SrPb4S5 (Immm)

SrPb4S5 was modelled from SrPb4Se5 (Immm) by replacing Se by S.

HSE06: hybrid DFT (VASP), gave the structure
r2SCAN: meta-GGA DFT (VASP), relaxed for itself
PET-OMat-S: machine-learned potential, relaxed for itself
mBJ: DFT with a model potential (VASP), at the HSE06 geometry

Computing times, on virtual CPUs of a shared AMD EPYC server
Method | k-points | One run
HSE06 (VASP) | 3×3×3 | 5.4 min on 16 CPUs
r2SCAN (VASP) | 6×6×6 | 3 min on 6 CPUs
mBJ (VASP) | 6×6×6 | 6 min on 2 CPUs
PET-OMat-S | n/a | under 1 s on 1 CPU
One run is the wall time to compute the 10-atom cell from scratch, at fixed geometry with those k-points, plus any analysis of its bands, orbitals and charges, which differs between methods. Semilocal runs correct the energies, forces and stresses of HSE06 (VASP) for a coarse k-mesh, and a single run's time leaves them out.

Spin-orbit coupling is left out of the properties listed below, though the crystal holds Pb. The formation energy's elemental references include the S8 molecule. The HSE06 k-mesh is coarse, which can put its gap about 0.1 eV off.

Property | Method and value
Band gap (eV) | HSE06 gives 1.50, r2SCAN gives 1.30, mBJ gives 1.69
Formation energy (eV/atom) | HSE06 gives −0.904, r2SCAN gives −1.035, PET-OMat-S gives −0.872
Volume per atom (Å³) | HSE06 gives 26.77, r2SCAN gives 26.90, PET-OMat-S gives 27.30
Bulk modulus (GPa) | PET-OMat-S gives 49
Harmonic-mean hole mass (m_e) | r2SCAN gives 0.23

PBEsol in the program GPAW disagrees on the band gap, giving 0.80 eV.

At 0 K, PET-OMat-S finds no imaginary vibration in a supercell of 80 atoms.

The crystal is orthorhombic, Immm (No. 71), with a = 4.230 Å, b = 5.976 Å, c = 21.178 Å. Its sites are S 2d (0, 1/2, 0), 4j (1/2, 0, 0.1002), 4j (0, 1/2, 0.1998); Sr 2a (0, 0, 0); Pb 4i (0, 0, 0.2004), 4i (0, 0, 0.3996). Sr has 6 S at 2.99 to 3.00 Å; Pb has 6 S at 2.98 to 3.00 Å.